Relaxed structures: Ru2PtNiGe4

In Ru2PtNiGe4, every Ge atom was replaced by Al or Si. Each began in the structure of Ru2PtNiGe4, and the atoms and the lattice relaxed within its symmetry.

Ru2PtNiSi4 (Pm), relaxed in PBE (Quantum ESPRESSO):
{"group": "Pm", "cell": {"a": 5.535, "b": 3.119, "c": 6.336, "beta": 90.23}, "sites": [["Ni", "1b", 0.4972, 0.5, 0.703], ["Pt", "1a", 0.0006, 0, 0.2001], ["Ru", "1a", 0.5019, 0, 0.3036], ["Ru", "1b", 0.9973, 0.5, 0.7966], ["Si", "1a", 0.1901, 0, 0.5635], ["Si", "1a", 0.6804, 0, 0.9319], ["Si", "1b", 0.3229, 0.5, 0.052], ["Si", "1b", 0.8097, 0.5, 0.4493]]}

Ru2PtNiSi4 (Pm), held on the lattice of Ru2PtNiGe4, relaxed in PBE (Quantum ESPRESSO):
{"group": "Pm", "cell": {"a": 5.702, "b": 3.258, "c": 6.51, "beta": 90.28}, "sites": [["Ni", "1b", 0.5028, 0.5, 0.7081], ["Pt", "1a", 0.9959, 0, 0.2028], ["Ru", "1a", 0.4977, 0, 0.3004], ["Ru", "1b", 0.0014, 0.5, 0.7929], ["Si", "1a", 0.1909, 0, 0.5639], ["Si", "1a", 0.6852, 0, 0.9316], ["Si", "1b", 0.3189, 0.5, 0.0554], ["Si", "1b", 0.8073, 0.5, 0.4448]]}
